Relaxed structures: MgCd2ZnO4

In MgCd2ZnO4, every O atom was replaced by S or Se. Each began in the structure of MgCd2ZnO4, and the atoms and the lattice relaxed within its symmetry.

MgCd2ZnO4 (P3m1), relaxed in r2SCAN (our DFT code):
{"group": "P3m1", "cell": {"a": 3.394, "c": 11.209}, "sites": [["Cd", "1a", 0, 0, 0.4912], ["Cd", "1b", "1/3", "2/3", 0.7671], ["Mg", "1a", 0, 0, 0.0132], ["O", "1a", 0, 0, 0.1878], ["O", "1a", 0, 0, 0.6863], ["O", "1b", "1/3", "2/3", 0.412], ["O", "1b", "1/3", "2/3", 0.9642], ["Zn", "1b", "1/3", "2/3", 0.2388]]}

MgCd2ZnO4 (P3m1), relaxed in LDA (CP2K):
{"group": "P3m1", "cell": {"a": 3.362, "c": 11.151}, "sites": [["Cd", "1a", 0, 0, 0.4919], ["Cd", "1b", "1/3", "2/3", 0.7675], ["Mg", "1a", 0, 0, 0.0128], ["O", "1a", 0, 0, 0.189], ["O", "1a", 0, 0, 0.6857], ["O", "1b", "1/3", "2/3", 0.4114], ["O", "1b", "1/3", "2/3", 0.9634], ["Zn", "1b", "1/3", "2/3", 0.239]]}

MgCd2ZnS4 (P3m1), relaxed in r2SCAN (our DFT code):
{"group": "P3m1", "cell": {"a": 4.029, "c": 13.219}, "sites": [["Cd", "1a", 0, 0, 0.4939], ["Cd", "1b", "1/3", "2/3", 0.7579], ["Mg", "1a", 0, 0, 0.0089], ["S", "1a", 0, 0, 0.1948], ["S", "1a", 0, 0, 0.6857], ["S", "1b", "1/3", "2/3", 0.4229], ["S", "1b", "1/3", "2/3", 0.95], ["Zn", "1b", "1/3", "2/3", 0.2464]]}

MgCd2ZnSe4 (P3m1), relaxed in r2SCAN (our DFT code):
{"group": "P3m1", "cell": {"a": 4.217, "c": 13.852}, "sites": [["Cd", "1a", 0, 0, 0.4947], ["Cd", "1b", "1/3", "2/3", 0.7571], ["Mg", "1a", 0, 0, 0.0081], ["Se", "1a", 0, 0, 0.1949], ["Se", "1a", 0, 0, 0.6859], ["Se", "1b", "1/3", "2/3", 0.4245], ["Se", "1b", "1/3", "2/3", 0.9484], ["Zn", "1b", "1/3", "2/3", 0.2472]]}

MgCd2ZnSe4 (P3m1), relaxed in LDA (CP2K):
{"group": "P3m1", "cell": {"a": 4.163, "c": 13.684}, "sites": [["Cd", "1a", 0, 0, 0.4949], ["Cd", "1b", "1/3", "2/3", 0.7559], ["Mg", "1a", 0, 0, 0.0086], ["Se", "1a", 0, 0, 0.1968], ["Se", "1a", 0, 0, 0.6854], ["Se", "1b", "1/3", "2/3", 0.4248], ["Se", "1b", "1/3", "2/3", 0.9467], ["Zn", "1b", "1/3", "2/3", 0.2474]]}
